Relaxed structures: HfSiO4

Films of HfSiO4 with (110) faces were cut to different thicknesses. Each has the bulk's composition, and bare surfaces. The in-plane lattice was held at the bulk's, and all atoms relaxed.

HfSiO4 (I41/amd), relaxed in PBEsol (GPAW):
{"group": "I4_1/amd", "origin": 2, "cell": {"a": 6.6, "c": 5.981}, "sites": [["Hf", "4b", 0, 0.25, 0.375], ["O", "16h", 0, 0.0651, 0.6919], ["Si", "4a", 0, 0.25, 0.875]]}

The (110) surface of HfSiO4 (I41/amd), 4.7 Å film, relaxed in PBEsol (GPAW):
12
Lattice="5.5431 -0.0006 0 -2.3153 5.0364 0 0 0 17.0474" pbc="T T F"
O 4.206 1.066 6.401
O -0.978 3.97 6.401
Si -1.158 2.518 7.164
Hf 2.772 0 7.471
O 3.009 2.175 8.121
O 0.219 2.861 8.121
O 1.376 0.343 8.926
O 1.851 4.693 8.926
Hf 1.614 2.518 9.577
Si 0 0 9.883
O 0.18 1.452 10.647
O 3.048 3.584 10.647

The (110) surface of HfSiO4 (I41/amd), 7.0 Å film, relaxed in PBEsol (GPAW):
18
Lattice="5.5431 -0.0006 0 -2.3153 5.0364 0 0 0 19.3742" pbc="T T F"
O 4.19 1.072 6.408
O -0.963 3.964 6.408
Si -1.158 2.518 7.199
Hf 2.772 0 7.455
O 3.032 2.184 8.168
O 0.195 2.852 8.168
O 1.329 0.448 8.84
O 1.899 4.588 8.84
Si 0 0 9.687
Hf 1.614 2.518 9.687
O -0.148 1.394 10.534
O 3.376 3.641 10.534
O 2.509 1.368 11.206
O 0.718 3.667 11.206
Hf -1.158 2.518 11.919
Si 2.772 0 12.175
O 4.004 0.781 12.967
O -0.776 4.255 12.967

The (110) surface of HfSiO4 (I41/amd), 9.3 Å film, relaxed in PBEsol (GPAW):
24
Lattice="5.5431 -0.0006 0 -2.3153 5.0364 0 0 0 21.7009" pbc="T T F"
O 4.192 1.068 6.405
O -0.964 3.968 6.405
Si -1.158 2.518 7.19
Hf 2.772 0 7.455
O 3.028 2.189 8.154
O 0.2 2.847 8.154
O 1.332 0.448 8.847
O 1.896 4.587 8.847
Si 0 0 9.706
Hf 1.614 2.518 9.669
O -0.13 1.381 10.566
O 3.358 3.655 10.566
O 2.641 1.381 11.135
O 0.586 3.655 11.135
Si 2.772 0 11.995
Hf -1.158 2.518 12.032
O 4.103 0.448 12.854
O -0.876 4.588 12.854
O 0.256 2.189 13.547
O 2.971 2.846 13.547
Hf 0 0 14.246
Si 1.614 2.518 14.511
O 1.42 1.068 15.296
O 1.808 3.967 15.296
